Relaxed structures: ScAlO3

In ScAlO3, one Sc atom in 8 was replaced by Ti or In. All runs used one cell of 40 atoms, in which the atoms and the lattice relaxed.

Ti substituting for Sc in ScAlO3 (R32), 1 in 8, spin-polarized, relaxed in PBEsol (VASP):
{"group": "R3", "cell": {"a": 10.123, "c": 13.506}, "sites": [["Al", "3a", 0, 0, 0.3968], ["Al", "3a", 0, 0, 0.6031], ["Al", "9b", 0.0007, 0.5006, 0.3976], ["Al", "9b", 0.1661, 0.3347, 0.9366], ["O", "9b", 0.0006, 0.1661, 0.0018], ["O", "9b", 0.0012, 0.3604, 0.5015], ["O", "9b", 0.0014, 0.6642, 0.9997], ["O", "9b", 0.003, 0.1695, 0.3336], ["O", "9b", 0.0271, 0.8308, 0.8347], ["O", "9b", 0.1412, 0.1401, 0.5], ["O", "9b", 0.1667, 0.4971, 0.3337], ["O", "9b", 0.1742, 0.6926, 0.8299], ["Sc", "3a", 0, 0, 0.8977], ["Sc", "9b", 0.0027, 0.5024, 0.8926], ["Sc", "9b", 0.1664, 0.3334, 0.4398], ["Ti", "3a", 0, 0, 0.0977]]}

In substituting for Sc in ScAlO3 (R32), 1 in 8, relaxed in PBEsol (VASP):
{"group": "R3", "cell": {"a": 10.167, "c": 13.57}, "sites": [["Al", "3a", 0, 0, 0.3967], ["Al", "3a", 0, 0, 0.6027], ["Al", "9b", 0.0025, 0.5013, 0.3972], ["Al", "9b", 0.1662, 0.8324, 0.9363], ["In", "3a", 0, 0, 0.1093], ["O", "9b", 0.0007, 0.8603, 0.4998], ["O", "9b", 0.003, 0.169, 0.3325], ["O", "9b", 0.0038, 0.6695, 0.3332], ["O", "9b", 0.0258, 0.8351, 0.8333], ["O", "9b", 0.0265, 0.3336, 0.8328], ["O", "9b", 0.1593, 0.6931, 0.8335], ["O", "9b", 0.1667, 0.4989, 0.6658], ["O", "9b", 0.1676, 0.4976, 0.3332], ["Sc", "3a", 0, 0, 0.8958], ["Sc", "9b", 0.1663, 0.8325, 0.4401], ["Sc", "9b", 0.1664, 0.3353, 0.2275]]}
